Relaxed structures: InTaO4

Films of InTaO4 with (001) faces were cut to different thicknesses. Each has the bulk's composition, and bare surfaces. Indices refer to the conventional cell of the ordered crystal (C2/m). The in-plane lattice was held at the bulk's, and all atoms relaxed.

The (001) surface of InTaO4 (C2/m), 6.6 Å film, relaxed in HSE06:
12
Lattice="3.8836 0 0 -1.9418 6.6239 0 0 0 19.4334" pbc="T T F"
O 0 1.792 6.427
Ta 0 1.903 8.134
O 1.942 2.449 8.391
In 1.942 4.698 8.492
O 0 4.073 8.636
O 0 0.082 8.727
O 0 1.994 10.706
O 1.942 4.626 10.797
In 0 4.001 10.941
O 0 6.251 11.043
Ta 0 0.173 11.299
O 0 0.284 13.006

The (001) surface of InTaO4 (C2/m), 6.6 Å film, relaxed in PBEsol:
12
Lattice="3.8817 0 0 -1.9408 6.6431 0 0 0 19.4334" pbc="T T F"
O 0 1.781 6.43
Ta 0 1.911 8.148
O 1.941 2.459 8.403
In 1.941 4.721 8.495
O 0 4.08 8.627
O 0 0.089 8.748
O 0 1.993 10.686
O 1.941 4.645 10.806
In 0 4.004 10.939
O 0 6.266 11.03
Ta 0 0.171 11.285
O 0 0.301 13.003

The (001) surface of InTaO4 (C2/m), 6.6 Å film, relaxed in r2SCAN:
12
Lattice="3.8901 0 0 -1.945 6.6231 0 0 0 19.4334" pbc="T T F"
O 0 1.793 6.427
Ta 0 1.902 8.141
O 1.945 2.442 8.402
In 1.945 4.692 8.487
O 0 4.074 8.636
O 0 0.081 8.736
O 0 1.995 10.698
O 1.945 4.625 10.797
In 0 4.006 10.946
O 0 6.257 11.031
Ta 0 0.173 11.292
O 0 0.283 13.006

The (001) surface of InTaO4 (C2/m), 6.6 Å film, relaxed in r2SCAN+D3(BJ):
12
Lattice="3.8829 0 0 -1.9414 6.6131 0 0 0 19.4334" pbc="T T F"
O 0 1.784 6.43
Ta 0 1.898 8.144
O 1.941 2.437 8.406
In 1.941 4.686 8.486
O 0 4.068 8.635
O 0 0.08 8.742
O 0 1.993 10.691
O 1.941 4.617 10.798
In 0 4 10.948
O 0 6.248 11.027
Ta 0 0.174 11.29
O 0 0.288 13.004

The (001) surface of InTaO4 (C2/m), 13.2 Å film, relaxed in HSE06:
24
Lattice="3.8836 0 0 -1.9418 6.6239 0 0 0 26.0532" pbc="T T F"
O 0 1.517 6.346
Ta 0 1.907 8.007
O 0 4.068 8.214
O 1.942 2.382 8.286
In 1.942 4.655 8.432
O 0 0.1 8.825
O 0 2.061 10.592
O 1.942 4.646 10.636
O 0 6.374 10.897
Ta 0 0.24 10.98
In 0 4.052 11.227
O 0 0.241 12.81
O 0 3.91 13.243
In 0 0.1 14.826
Ta 0 3.912 15.073
O 1.942 4.402 15.156
O 0 6.13 15.417
O 0 2.09 15.461
O 0 4.051 17.228
In 0 6.121 17.621
O 0 0.084 17.839
O 1.942 1.769 17.767
Ta 0 2.245 18.046
O 0 2.634 19.707

The (001) surface of InTaO4 (C2/m), 13.2 Å film, relaxed in PBEsol:
24
Lattice="3.8817 0 0 -1.9408 6.6431 0 0 0 26.0532" pbc="T T F"
O 0 1.526 6.359
Ta 0 1.912 8.034
O 0 4.074 8.243
O 1.941 2.398 8.301
In 1.941 4.675 8.438
O 0 0.101 8.83
O 0 2.057 10.583
O 1.941 4.668 10.643
O 0 6.389 10.898
Ta 0 0.233 10.99
In 0 4.054 11.205
O 0 0.252 12.825
O 0 3.912 13.228
In 0 0.11 14.848
Ta 0 3.93 15.063
O 1.941 4.418 15.155
O 0 6.139 15.41
O 0 2.106 15.47
O 0 4.063 17.223
In 0 6.132 17.615
O 0 0.09 17.81
O 1.941 1.765 17.752
Ta 0 2.252 18.019
O 0 2.638 19.695

The (001) surface of InTaO4 (C2/m), 13.2 Å film, relaxed in r2SCAN:
24
Lattice="3.8901 0 0 -1.945 6.6231 0 0 0 26.0532" pbc="T T F"
O 0 1.529 6.347
Ta 0 1.906 8.018
O 0 4.069 8.244
O 1.945 2.383 8.296
In 1.945 4.654 8.431
O 0 0.099 8.823
O 0 2.058 10.583
O 1.945 4.648 10.637
O 0 6.375 10.897
Ta 0 0.238 10.99
In 0 4.054 11.206
O 0 0.245 12.823
O 0 3.906 13.23
In 0 0.097 14.847
Ta 0 3.913 15.064
O 1.945 4.399 15.156
O 0 6.127 15.416
O 0 2.093 15.47
O 0 4.052 17.23
In 0 6.12 17.623
O 0 0.082 17.809
O 1.945 1.768 17.757
Ta 0 2.246 18.035
O 0 2.623 19.706

The (001) surface of InTaO4 (C2/m), 13.2 Å film, relaxed in r2SCAN+D3(BJ):
24
Lattice="3.8829 0 0 -1.9414 6.6131 0 0 0 26.0532" pbc="T T F"
O 0 1.525 6.355
Ta 0 1.904 8.026
O 0 4.065 8.248
O 1.941 2.381 8.308
In 1.941 4.651 8.435
O 0 0.099 8.83
O 0 2.057 10.586
O 1.941 4.642 10.64
O 0 6.366 10.901
Ta 0 0.239 10.994
In 0 4.048 11.207
O 0 0.248 12.826
O 0 3.897 13.227
In 0 0.097 14.846
Ta 0 3.906 15.059
O 1.941 4.392 15.152
O 0 6.116 15.413
O 0 2.088 15.468
O 0 4.045 17.223
In 0 6.107 17.618
O 1.941 1.764 17.746
O 0 0.079 17.805
Ta 0 2.241 18.027
O 0 2.62 19.698

The (001) surface of InTaO4 (C2/m), 19.9 Å film, relaxed in HSE06:
36
Lattice="3.8836 0 0 -1.9418 6.6239 0 0 0 32.6729" pbc="T T F"
O 0 1.523 6.385
Ta 0 1.889 8.054
O 1.942 2.385 8.313
O 0 4.057 8.316
In 1.942 4.661 8.438
O 0 0.085 8.845
O 0 2.02 10.589
O 1.942 4.649 10.643
O 0 6.354 10.945
Ta 0 0.213 11.049
In 0 4.02 11.141
O 0 0.273 12.872
O 0 3.859 13.158
In 0 0.139 14.927
Ta 0 4.006 14.96
O 1.942 4.389 15.078
O 0 6.086 15.348
O 0 2.172 15.491
O 0 4.056 17.181
O 0 0.142 17.325
O 1.942 1.839 17.595
Ta 0 2.222 17.713
In 0 6.089 17.746
O 0 2.369 19.515
O 0 5.955 19.801
In 0 2.207 21.532
Ta 0 6.015 21.624
O 1.942 6.497 21.727
O 1.942 1.578 22.029
O 0 4.208 22.084
O 0 6.143 23.828
In 1.942 1.566 24.235
O 0 2.17 24.357
O 1.942 3.843 24.36
Ta 0 4.339 24.619
O 0 4.704 26.288

The (001) surface of InTaO4 (C2/m), 19.9 Å film, relaxed in PBEsol:
36
Lattice="3.8817 0 0 -1.9408 6.6431 0 0 0 32.6729" pbc="T T F"
O 0 1.52 6.393
Ta 0 1.88 8.076
O 1.941 2.385 8.326
O 0 4.047 8.351
In 1.941 4.667 8.446
O 0 0.072 8.85
O 0 2.002 10.584
O 1.941 4.657 10.652
O 0 6.357 10.947
Ta 0 0.193 11.059
In 0 4.009 11.124
O 0 0.269 12.886
O 0 3.859 13.149
In 0 0.138 14.945
Ta 0 4.012 14.958
O 1.941 4.4 15.081
O 0 6.097 15.363
O 0 2.179 15.494
O 0 4.066 17.179
O 0 0.148 17.31
O 1.941 1.846 17.592
Ta 0 2.233 17.714
In 0 6.108 17.728
O 0 2.386 19.524
O 0 5.977 19.787
In 0 2.236 21.549
Ta 0 6.053 21.614
O 1.941 6.531 21.726
O 1.941 1.589 22.021
O 0 4.244 22.089
O 0 6.174 23.823
In 1.941 1.579 24.227
O 0 2.199 24.322
O 1.941 3.861 24.347
Ta 0 4.366 24.597
O 0 4.726 26.28

The (001) surface of InTaO4 (C2/m), 19.9 Å film, relaxed in r2SCAN:
36
Lattice="3.8901 0 0 -1.945 6.6231 0 0 0 32.6729" pbc="T T F"
O 0 1.539 6.381
Ta 0 1.883 8.061
O 1.945 2.381 8.319
O 0 4.052 8.358
In 1.945 4.655 8.437
O 0 0.078 8.836
O 0 2.01 10.582
O 1.945 4.648 10.644
O 0 6.353 10.94
Ta 0 0.205 11.056
In 0 4.018 11.118
O 0 0.268 12.881
O 0 3.858 13.144
In 0 0.133 14.941
Ta 0 4.001 14.951
O 1.945 4.386 15.077
O 0 6.085 15.355
O 0 2.171 15.488
O 0 4.056 17.185
O 0 0.142 17.318
O 1.945 1.841 17.596
Ta 0 2.226 17.722
In 0 6.094 17.732
O 0 2.369 19.529
O 0 5.959 19.792
In 0 2.209 21.555
Ta 0 6.022 21.617
O 1.945 6.497 21.733
O 1.945 1.579 22.029
O 0 4.217 22.091
O 0 6.148 23.837
In 1.945 1.572 24.236
O 0 2.175 24.315
O 1.945 3.846 24.354
Ta 0 4.344 24.612
O 0 4.688 26.292

The (001) surface of InTaO4 (C2/m), 19.9 Å film, relaxed in r2SCAN+D3(BJ):
36
Lattice="3.8829 0 0 -1.9414 6.6131 0 0 0 32.6729" pbc="T T F"
O 0 1.543 6.396
Ta 0 1.89 8.076
O 1.941 2.388 8.337
O 0 4.058 8.367
In 1.941 4.66 8.447
O 0 0.088 8.851
O 0 2.018 10.59
O 1.941 4.65 10.654
O 0 6.352 10.952
Ta 0 0.214 11.067
In 0 4.02 11.126
O 0 0.279 12.891
O 0 3.851 13.147
In 0 0.134 14.945
Ta 0 3.995 14.953
O 1.941 4.381 15.08
O 0 6.077 15.357
O 0 2.167 15.49
O 0 4.05 17.183
O 0 0.141 17.316
O 1.941 1.837 17.593
Ta 0 2.222 17.72
In 0 6.083 17.728
O 0 2.367 19.525
O 0 5.938 19.782
In 0 2.197 21.547
Ta 0 6.003 21.606
O 1.941 6.479 21.721
O 1.941 1.567 22.019
O 0 4.2 22.083
O 0 6.13 23.822
In 1.941 1.558 24.226
O 0 2.159 24.306
O 1.941 3.83 24.336
Ta 0 4.327 24.597
O 0 4.675 26.277
